Relaxed structures: CdHg5STe5

In CdHg5STe5, one Hg atom in 15 (site 5 of 5) was replaced by Al or Zn. All runs used one cell of 36 atoms, in which the atoms and the lattice relaxed.

CdHg5STe5 (Cm), relaxed in HSE06:
{"group": "Cm", "cell": {"a": 15.113, "b": 4.585, "c": 12.835, "beta": 115.02}, "sites": [["Cd", "2a", 0.1478, 0.5, 0.834], ["Hg", "2a", 0.0022, 0, 0.5036], ["Hg", "2a", 0.1695, 0.5, 0.3317], ["Hg", "2a", 0.3389, 0, 0.1621], ["Hg", "2a", 0.3427, 0, 0.6839], ["Hg", "2a", 0.4986, 0.5, 0.9859], ["S", "2a", 0.4982, 0, 0.877], ["Te", "2a", 0.0017, 0.5, 0.3753], ["Te", "2a", 0.1668, 0, 0.7162], ["Te", "2a", 0.1669, 0, 0.1997], ["Te", "2a", 0.3318, 0.5, 0.0313], ["Te", "2a", 0.335, 0.5, 0.5494]]}

CdHg5STe5 (Cm), relaxed in HSEsol:
{"group": "Cm", "cell": {"a": 14.935, "b": 4.517, "c": 12.68, "beta": 115.08}, "sites": [["Cd", "2a", 0.1477, 0.5, 0.8347], ["Hg", "2a", 0.0019, 0, 0.5034], ["Hg", "2a", 0.1701, 0.5, 0.3318], ["Hg", "2a", 0.339, 0, 0.1622], ["Hg", "2a", 0.3422, 0, 0.6843], ["Hg", "2a", 0.4988, 0.5, 0.9849], ["S", "2a", 0.4979, 0, 0.8774], ["Te", "2a", 0.0021, 0.5, 0.3752], ["Te", "2a", 0.1666, 0, 0.7164], ["Te", "2a", 0.1669, 0, 0.1993], ["Te", "2a", 0.3318, 0.5, 0.0309], ["Te", "2a", 0.335, 0.5, 0.5496]]}

Al substituting for Hg (site 5 of 5) in CdHg5STe5 (Cm), 1 in 15, relaxed in r2SCAN:
36
Lattice="7.5449 6.9021 -0.0075 -7.5449 6.9021 0.0075 -5.4988 0 11.6158" pbc="T T T"
Hg -0.118 4.645 0.268
Hg -0.118 9.159 0.268
Hg -7.654 6.902 0.381
S -0.637 2.342 1.412
S -0.662 6.902 1.446
S -0.637 11.463 1.412
Cd -3.141 2.286 1.867
Cd -3.171 6.902 1.893
Cd -3.141 11.518 1.867
Te -4.066 4.587 3.261
Te 3.513 6.902 3.27
Te -4.066 9.217 3.261
Hg 0.65 2.299 3.681
Hg 0.689 6.902 3.685
Hg 0.65 11.505 3.681
Te -0.009 4.605 5.195
Te -0.009 9.199 5.195
Te -7.465 6.902 5.251
Hg -2.776 4.522 5.785
Hg -10.24 6.902 5.784
Hg -2.776 9.282 5.785
Te -3.526 2.261 7.269
Te -3.526 11.544 7.269
Te -3.349 6.902 7.361
Hg 1.204 4.614 7.751
Hg -6.203 6.902 7.822
Hg 1.204 9.19 7.751
Te -6.869 4.593 9.298
Te 0.514 6.902 9.343
Te -6.869 9.211 9.298
Hg -2.118 2.289 9.708
Al -2.108 6.902 9.709
Hg -2.118 11.515 9.708
Te -2.762 4.74 11.11
Te -2.762 9.065 11.11
Te -10.383 6.902 11.22

Al substituting for Hg (site 5 of 5) in CdHg5STe5 (Cm), 1 in 15, relaxed in PBEsol:
36
Lattice="7.446 6.8438 0.0102 -7.446 6.8438 -0.0102 -5.3995 0 11.5091" pbc="T T T"
Hg -0.123 4.602 0.234
Hg -0.123 9.085 0.234
Hg -7.564 6.844 0.286
S -0.605 2.314 1.392
S -0.631 6.844 1.431
S -0.605 11.374 1.392
Cd -3.084 2.269 1.861
Cd -3.115 6.844 1.89
Cd -3.084 11.419 1.861
Te -3.994 4.549 3.231
Te -3.994 9.139 3.231
Te 3.478 6.844 3.251
Hg 0.647 2.279 3.643
Hg 0.647 11.408 3.643
Hg 0.678 6.844 3.656
Te 0.017 4.563 5.155
Te -7.35 6.844 5.183
Te 0.017 9.124 5.155
Hg -2.731 4.51 5.739
Hg -10.108 6.844 5.71
Hg -2.731 9.177 5.739
Te -3.445 2.247 7.201
Te -3.445 11.44 7.201
Te -3.307 6.844 7.293
Hg 1.222 4.566 7.683
Hg -6.131 6.844 7.734
Hg 1.222 9.121 7.683
Te -6.774 4.553 9.203
Te 0.539 6.844 9.249
Te -6.774 9.134 9.203
Hg -2.105 2.278 9.643
Al -2.079 6.844 9.644
Hg -2.105 11.409 9.643
Te -2.698 4.685 11.051
Te -10.203 6.844 11.13
Te -2.698 9.003 11.051

Al substituting for Hg (site 5 of 5) in CdHg5STe5 (Cm), 1 in 15, relaxed in HSE06:
36
Lattice="7.545 6.8724 0.0055 -7.545 6.8724 -0.0055 -5.4788 0 11.6419" pbc="T T T"
Hg -0.126 4.617 0.236
Hg -0.126 9.127 0.236
Hg -7.656 6.872 0.288
S -0.624 2.32 1.429
S -0.624 11.425 1.429
S -0.65 6.872 1.458
Cd -3.133 2.275 1.88
Cd -3.165 6.872 1.904
Cd -3.133 11.47 1.88
Te -4.058 4.568 3.292
Te 3.505 6.872 3.303
Te -4.058 9.177 3.292
Hg 0.655 2.291 3.688
Hg 0.675 6.872 3.693
Hg 0.655 11.454 3.688
Te 0.004 4.585 5.225
Te 0.004 9.16 5.225
Te -7.468 6.872 5.254
Hg -2.757 4.524 5.804
Hg -10.244 6.872 5.776
Hg -2.757 9.221 5.804
Te -3.501 2.259 7.289
Te -3.501 11.486 7.289
Te -3.351 6.872 7.402
Hg 1.234 4.581 7.762
Hg -6.22 6.872 7.812
Hg 1.234 9.164 7.762
Te -6.861 4.575 9.313
Te -6.861 9.17 9.313
Te 0.527 6.872 9.351
Hg -2.109 2.284 9.727
Al -2.092 6.872 9.742
Hg -2.109 11.461 9.727
Te -2.737 4.718 11.154
Te -10.35 6.872 11.244
Te -2.737 9.027 11.154

Zn substituting for Hg (site 5 of 5) in CdHg5STe5 (Cm), 1 in 15, relaxed in r2SCAN:
36
Lattice="7.5542 6.8265 0.0147 -7.5542 6.8265 -0.0147 -5.4713 0 11.6192" pbc="T T T"
Hg -0.028 4.574 0.166
Hg 7.453 6.826 0.163
Hg -0.028 9.078 0.166
S -0.629 2.296 1.404
S -0.638 6.826 1.435
S -0.629 11.357 1.404
Cd -3.127 2.276 1.871
Cd -3.13 6.826 1.912
Cd -3.127 11.377 1.871
Te -4.053 4.542 3.293
Te 3.519 6.826 3.302
Te -4.053 9.111 3.293
Hg 0.663 2.274 3.648
Hg 0.663 11.379 3.648
Hg 0.686 6.826 3.675
Te 0.011 4.547 5.232
Te -7.48 6.826 5.239
Te 0.011 9.106 5.232
Hg -2.763 4.559 5.807
Hg -10.251 6.826 5.754
Hg -2.763 9.093 5.807
Te -3.494 2.257 7.275
Te -3.494 11.395 7.275
Te -3.363 6.826 7.403
Hg 1.266 4.569 7.785
Hg -6.171 6.826 7.782
Hg 1.266 9.084 7.785
Te -6.913 4.554 9.311
Te 0.496 6.826 9.343
Te -6.913 9.099 9.311
Hg -2.172 2.299 9.745
Zn -2.133 6.826 9.749
Hg -2.172 11.353 9.745
Te -2.721 4.674 11.186
Te -2.721 8.979 11.186
Te -10.339 6.826 11.256

Zn substituting for Hg (site 5 of 5) in CdHg5STe5 (Cm), 1 in 15, relaxed in PBEsol:
36
Lattice="7.4818 6.7579 0.0143 -7.4818 6.7579 -0.0143 -5.4192 0 11.5105" pbc="T T T"
Hg -0.033 4.525 0.168
Hg 7.377 6.758 0.168
Hg -0.033 8.991 0.168
S -0.62 2.271 1.392
S -0.631 6.758 1.418
S -0.62 11.245 1.392
Cd -3.099 2.251 1.852
Cd -3.101 6.758 1.893
Cd -3.099 11.264 1.852
Te -4.018 4.496 3.261
Te 3.476 6.758 3.269
Te -4.018 9.02 3.261
Hg 0.655 2.252 3.617
Hg 0.668 6.758 3.639
Hg 0.655 11.264 3.617
Te 0.012 4.501 5.187
Te -7.415 6.758 5.191
Te 0.012 9.015 5.187
Hg -2.735 4.511 5.749
Hg -10.164 6.758 5.698
Hg -2.735 9.005 5.749
Te -3.456 2.235 7.21
Te -3.456 11.281 7.21
Te -3.335 6.758 7.324
Hg 1.262 4.527 7.713
Hg -6.114 6.758 7.701
Hg 1.262 8.989 7.713
Te -6.842 4.508 9.22
Te -6.842 9.008 9.22
Te 0.494 6.758 9.256
Hg -2.14 2.275 9.658
Zn -2.116 6.758 9.653
Hg -2.14 11.241 9.658
Te -2.696 4.624 11.084
Te -2.696 8.892 11.084
Te -10.239 6.758 11.154

Zn substituting for Hg (site 5 of 5) in CdHg5STe5 (Cm), 1 in 15, relaxed in HSE06:
36
Lattice="7.5335 6.8497 0.0176 -7.5335 6.8497 -0.0176 -5.4518 0 11.5654" pbc="T T T"
Hg -0.021 4.586 0.148
Hg 7.454 6.85 0.137
Hg -0.021 9.114 0.148
S -0.624 2.3 1.4
S -0.635 6.85 1.424
S -0.624 11.4 1.4
Cd -3.123 2.282 1.884
Cd -3.131 6.85 1.915
Cd -3.123 11.418 1.884
Te -4.049 4.559 3.28
Te 3.494 6.85 3.292
Te -4.049 9.14 3.28
Hg 0.654 2.281 3.65
Hg 0.665 6.85 3.672
Hg 0.654 11.418 3.65
Te 0.011 4.563 5.213
Te -7.477 6.85 5.213
Te 0.011 9.137 5.213
Hg -2.76 4.577 5.781
Hg 4.818 6.85 5.767
Hg -2.76 9.122 5.781
Te -3.468 2.272 7.237
Te -3.468 11.428 7.237
Te -3.359 6.85 7.351
Hg -6.15 6.85 7.739
Hg 1.291 4.584 7.751
Hg 1.291 9.115 7.751
Te -6.884 4.568 9.254
Te 0.512 6.85 9.287
Te -6.884 9.131 9.254
Hg -2.153 2.311 9.704
Zn -2.132 6.85 9.71
Hg -2.153 11.389 9.704
Te -2.71 4.676 11.14
Te -2.71 9.023 11.14
Te -10.296 6.85 11.185

Zn substituting for Hg (site 5 of 5) in CdHg5STe5 (Cm), 1 in 15, relaxed in HSEsol:
36
Lattice="7.4367 6.7591 0.0186 -7.4367 6.7591 -0.0186 -5.3798 0 11.409" pbc="T T T"
Hg 7.35 6.759 0.146
Hg -0.026 4.522 0.154
Hg -0.026 8.996 0.154
S -0.611 2.268 1.377
S -0.622 6.759 1.4
S -0.611 11.25 1.377
Cd -3.082 2.252 1.853
Cd -3.088 6.759 1.884
Cd -3.082 11.266 1.853
Te -3.995 4.499 3.233
Te 3.453 6.759 3.247
Te -3.995 9.019 3.233
Hg 0.651 2.252 3.599
Hg 0.663 6.759 3.618
Hg 0.651 11.266 3.599
Te 0.011 4.503 5.14
Te -7.378 6.759 5.139
Te 0.011 9.015 5.14
Hg -2.677 0 5.676
Hg -2.725 4.517 5.705
Hg -2.725 9.002 5.705
Te -3.424 2.241 7.141
Te -3.424 11.277 7.141
Te -3.315 6.759 7.252
Hg 1.271 4.526 7.646
Hg -6.072 6.759 7.631
Hg 1.271 8.992 7.646
Te -6.793 4.508 9.129
Te -6.793 9.01 9.129
Te 0.504 6.759 9.164
Hg -2.121 2.279 9.576
Zn -2.105 6.759 9.58
Hg -2.121 11.239 9.576
Te -2.675 4.615 10.991
Te -10.165 6.759 11.037
Te -2.675 8.903 10.991
